Relaxed structures: CsH5P2O8

Biaxial strain was applied to CsH5P2O8 in the (100) plane. Positive strain is tensile. The atoms and the rest of the lattice relaxed, so that the only stress is the imposed one.

CsH5P2O8 (P-1), relaxed in r2SCAN (VASP):
{"group": "P-1", "cell": {"a": 6.811, "b": 7.789, "c": 8.121, "alpha": 74.96, "beta": 68.94, "gamma": 88.96}, "sites": [["Cs", "2i", 0.1353, 0.3191, 0.658], ["H", "2i", 0.1786, 0.7881, 0.6488], ["H", "2i", 0.2558, 0.0408, 0.0219], ["H", "2i", 0.2693, 0.5659, 0.9695], ["H", "2i", 0.3942, 0.7679, 0.3185], ["H", "2i", 0.452, 0.6296, 0.2108], ["O", "2i", 0.023, 0.2937, 0.3111], ["O", "2i", 0.1663, 0.0617, 0.1456], ["O", "2i", 0.2401, 0.6998, 0.9589], ["O", "2i", 0.3086, 0.382, 0.9883], ["O", "2i", 0.3287, 0.8473, 0.6209], ["O", "2i", 0.3549, 0.6458, 0.3269], ["O", "2i", 0.3784, 0.0193, 0.8329], ["O", "2i", 0.3839, 0.2178, 0.2689], ["P", "2i", 0.2119, 0.2462, 0.171], ["P", "2i", 0.3831, 0.8445, 0.7896]]}

CsH5P2O8 (P-1), relaxed in PBEsol (VASP):
{"group": "P-1", "cell": {"a": 6.835, "b": 7.762, "c": 8.329, "alpha": 74.71, "beta": 66.73, "gamma": 88.31}, "sites": [["Cs", "2i", 0.1313, 0.3166, 0.6494], ["H", "2i", 0.1726, 0.7817, 0.6573], ["H", "2i", 0.2619, 0.0421, 0.0064], ["H", "2i", 0.2709, 0.5579, 0.9766], ["H", "2i", 0.4024, 0.7682, 0.3169], ["H", "2i", 0.4592, 0.6278, 0.2095], ["O", "2i", 0.0161, 0.29, 0.3113], ["O", "2i", 0.1727, 0.0595, 0.1396], ["O", "2i", 0.2369, 0.6979, 0.9669], ["O", "2i", 0.3141, 0.3854, 0.9889], ["O", "2i", 0.3327, 0.8408, 0.6281], ["O", "2i", 0.3582, 0.645, 0.3271], ["O", "2i", 0.3693, 0.0235, 0.8317], ["O", "2i", 0.379, 0.2135, 0.2678], ["P", "2i", 0.2129, 0.2422, 0.1693], ["P", "2i", 0.3795, 0.8428, 0.7936]]}

CsH5P2O8 (P-1), -1.5% biaxial strain in the (100) plane, relaxed in r2SCAN (VASP):
{"group": "P-1", "cell": {"a": 6.843, "b": 7.67, "c": 8.022, "alpha": 74.97, "beta": 69.9, "gamma": 89.59}, "sites": [["Cs", "2i", 0.1336, 0.3234, 0.6639], ["H", "2i", 0.1694, 0.7958, 0.6425], ["H", "2i", 0.2612, 0.0349, 0.026], ["H", "2i", 0.2676, 0.5613, 0.9688], ["H", "2i", 0.3943, 0.7678, 0.316], ["H", "2i", 0.449, 0.6274, 0.2082], ["O", "2i", 0.0326, 0.287, 0.3177], ["O", "2i", 0.1757, 0.0524, 0.1524], ["O", "2i", 0.2349, 0.6974, 0.9536], ["O", "2i", 0.3105, 0.3785, 0.9921], ["O", "2i", 0.3191, 0.8542, 0.6151], ["O", "2i", 0.3537, 0.6438, 0.3243], ["O", "2i", 0.3771, 0.0212, 0.8328], ["O", "2i", 0.3934, 0.2185, 0.2739], ["P", "2i", 0.2189, 0.2412, 0.1771], ["P", "2i", 0.3774, 0.8458, 0.7857]]}

CsH5P2O8 (P-1), -1.5% biaxial strain in the (100) plane, relaxed in PBEsol (VASP):
{"group": "P-1", "cell": {"a": 6.875, "b": 7.645, "c": 8.202, "alpha": 74.72, "beta": 67.91, "gamma": 89.01}, "sites": [["Cs", "2i", 0.1286, 0.3209, 0.6561], ["H", "2i", 0.1621, 0.7888, 0.6519], ["H", "2i", 0.2668, 0.0363, 0.01], ["H", "2i", 0.2709, 0.5524, 0.9756], ["H", "2i", 0.4007, 0.7674, 0.3181], ["H", "2i", 0.4552, 0.6269, 0.2081], ["O", "2i", 0.0277, 0.2836, 0.3167], ["O", "2i", 0.1828, 0.0496, 0.1461], ["O", "2i", 0.2335, 0.6947, 0.9625], ["O", "2i", 0.3169, 0.3807, 0.9914], ["O", "2i", 0.3212, 0.8466, 0.6225], ["O", "2i", 0.3563, 0.6427, 0.3264], ["O", "2i", 0.3671, 0.0252, 0.8316], ["O", "2i", 0.3891, 0.2138, 0.2731], ["P", "2i", 0.2209, 0.2366, 0.1749], ["P", "2i", 0.3734, 0.8436, 0.7899]]}

CsH5P2O8 (P-1), +1.5% biaxial strain in the (100) plane, relaxed in r2SCAN (VASP):
{"group": "P-1", "cell": {"a": 6.788, "b": 7.903, "c": 8.265, "alpha": 74.99, "beta": 67.58, "gamma": 88.37}, "sites": [["Cs", "2i", 0.1387, 0.3164, 0.6517], ["H", "2i", 0.1872, 0.7809, 0.6545], ["H", "2i", 0.2504, 0.0451, 0.0199], ["H", "2i", 0.2701, 0.5679, 0.9707], ["H", "2i", 0.3934, 0.7701, 0.3193], ["H", "2i", 0.4551, 0.6334, 0.212], ["O", "2i", 0.0146, 0.2985, 0.3062], ["O", "2i", 0.1596, 0.0686, 0.1417], ["O", "2i", 0.2415, 0.6993, 0.9633], ["O", "2i", 0.309, 0.3837, 0.9862], ["O", "2i", 0.3383, 0.8393, 0.6271], ["O", "2i", 0.3556, 0.6496, 0.3279], ["O", "2i", 0.3753, 0.0157, 0.8341], ["O", "2i", 0.3765, 0.2174, 0.2638], ["P", "2i", 0.2069, 0.2497, 0.1666], ["P", "2i", 0.3861, 0.8418, 0.7939]]}

CsH5P2O8 (P-1), +1.5% biaxial strain in the (100) plane, relaxed in PBEsol (VASP):
{"group": "P-1", "cell": {"a": 6.816, "b": 7.878, "c": 8.373, "alpha": 103.59, "beta": 113.27, "gamma": 92.19}, "sites": [["Cs", "2i", 0.2201, 0.3139, 0.3559], ["H", "2i", 0.1568, 0.7759, 0.3379], ["H", "2i", 0.2488, 0.4384, 0.978], ["H", "2i", 0.2632, 0.9542, 0.0044], ["H", "2i", 0.2818, 0.7694, 0.6841], ["H", "2i", 0.3266, 0.6293, 0.7897], ["O", "2i", 0.0236, 0.8347, 0.3665], ["O", "2i", 0.2032, 0.9799, 0.8328], ["O", "2i", 0.21, 0.3012, 0.9712], ["O", "2i", 0.2999, 0.6116, 0.9873], ["O", "2i", 0.3013, 0.9331, 0.135], ["O", "2i", 0.3123, 0.6472, 0.6723], ["O", "2i", 0.3138, 0.7065, 0.3076], ["O", "2i", 0.3658, 0.214, 0.7367], ["P", "2i", 0.1815, 0.1591, 0.7973], ["P", "2i", 0.3722, 0.754, 0.1651]]}

CsH5P2O8 (P-1), +3% biaxial strain in the (100) plane, relaxed in r2SCAN (VASP):
{"group": "P-1", "cell": {"a": 6.772, "b": 8.02, "c": 8.387, "alpha": 74.98, "beta": 66.36, "gamma": 87.92}, "sites": [["Cs", "2i", 0.1422, 0.3144, 0.6472], ["H", "2i", 0.1969, 0.7755, 0.6596], ["H", "2i", 0.2474, 0.0498, 0.0168], ["H", "2i", 0.2711, 0.5711, 0.9723], ["H", "2i", 0.3919, 0.7707, 0.3193], ["H", "2i", 0.4586, 0.635, 0.2133], ["O", "2i", 0.0046, 0.3015, 0.302], ["O", "2i", 0.1531, 0.0759, 0.1362], ["O", "2i", 0.2446, 0.7001, 0.9676], ["O", "2i", 0.3078, 0.3866, 0.9843], ["O", "2i", 0.3493, 0.8327, 0.6324], ["O", "2i", 0.3567, 0.6512, 0.3289], ["O", "2i", 0.3678, 0.2175, 0.2595], ["O", "2i", 0.3771, 0.0126, 0.8345], ["P", "2i", 0.2009, 0.2533, 0.1623], ["P", "2i", 0.3916, 0.8398, 0.7974]]}

CsH5P2O8 (P-1), +3% biaxial strain in the (100) plane, relaxed in PBEsol (VASP):
{"group": "P-1", "cell": {"a": 6.804, "b": 7.995, "c": 8.293, "alpha": 103.72, "beta": 111.55, "gamma": 92.49}, "sites": [["Cs", "2i", 0.2183, 0.3128, 0.3599], ["H", "2i", 0.1387, 0.7701, 0.3332], ["H", "2i", 0.253, 0.4354, 0.9794], ["H", "2i", 0.2562, 0.9509, 0.001], ["H", "2i", 0.2842, 0.7709, 0.685], ["H", "2i", 0.3229, 0.6309, 0.7886], ["O", "2i", 0.002, 0.8266, 0.362], ["O", "2i", 0.208, 0.9832, 0.8327], ["O", "2i", 0.221, 0.3008, 0.9756], ["O", "2i", 0.2849, 0.9259, 0.1286], ["O", "2i", 0.295, 0.704, 0.3031], ["O", "2i", 0.2962, 0.609, 0.9853], ["O", "2i", 0.3108, 0.6494, 0.6711], ["O", "2i", 0.3831, 0.2124, 0.74], ["P", "2i", 0.1942, 0.1613, 0.8001], ["P", "2i", 0.3585, 0.7512, 0.1606]]}

CsH5P2O8 (P-1), +3% biaxial strain in the (100) plane, other dimensions held, relaxed in r2SCAN (VASP):
{"group": "P-1", "cell": {"a": 6.85, "b": 8.02, "c": 8.389, "alpha": 74.98, "beta": 68.05, "gamma": 88.83}, "sites": [["Cs", "2i", 0.1375, 0.3159, 0.6505], ["H", "2i", 0.185, 0.7791, 0.6636], ["H", "2i", 0.2517, 0.0474, 0.018], ["H", "2i", 0.2729, 0.5687, 0.9732], ["H", "2i", 0.3979, 0.7695, 0.3167], ["H", "2i", 0.4568, 0.6333, 0.2131], ["O", "2i", 0.0194, 0.2957, 0.3001], ["O", "2i", 0.1617, 0.0723, 0.1357], ["O", "2i", 0.2465, 0.6975, 0.9677], ["O", "2i", 0.3098, 0.3844, 0.9859], ["O", "2i", 0.3365, 0.832, 0.6368], ["O", "2i", 0.3616, 0.6496, 0.3274], ["O", "2i", 0.3749, 0.0112, 0.8362], ["O", "2i", 0.378, 0.2169, 0.2583], ["P", "2i", 0.2093, 0.2504, 0.1622], ["P", "2i", 0.3866, 0.8386, 0.7994]]}

CsH5P2O8 (P-1), +3% biaxial strain in the (100) plane, other dimensions held, relaxed in PBEsol (VASP):
{"group": "P-1", "cell": {"a": 6.87, "b": 7.995, "c": 8.547, "alpha": 103.91, "beta": 113.4, "gamma": 91.72}, "sites": [["Cs", "2i", 0.2227, 0.3132, 0.3578], ["H", "2i", 0.1509, 0.7749, 0.3285], ["H", "2i", 0.254, 0.4384, 0.9803], ["H", "2i", 0.2637, 0.9536, 0.0047], ["H", "2i", 0.2818, 0.7704, 0.6893], ["H", "2i", 0.3246, 0.63, 0.79], ["O", "2i", 0.0165, 0.8284, 0.3556], ["O", "2i", 0.2066, 0.9854, 0.8371], ["O", "2i", 0.2198, 0.304, 0.9757], ["O", "2i", 0.2978, 0.9299, 0.1301], ["O", "2i", 0.3, 0.6116, 0.9874], ["O", "2i", 0.3078, 0.6486, 0.6748], ["O", "2i", 0.3127, 0.7096, 0.3016], ["O", "2i", 0.3693, 0.2135, 0.7423], ["P", "2i", 0.1877, 0.1627, 0.8038], ["P", "2i", 0.3703, 0.7536, 0.161]]}
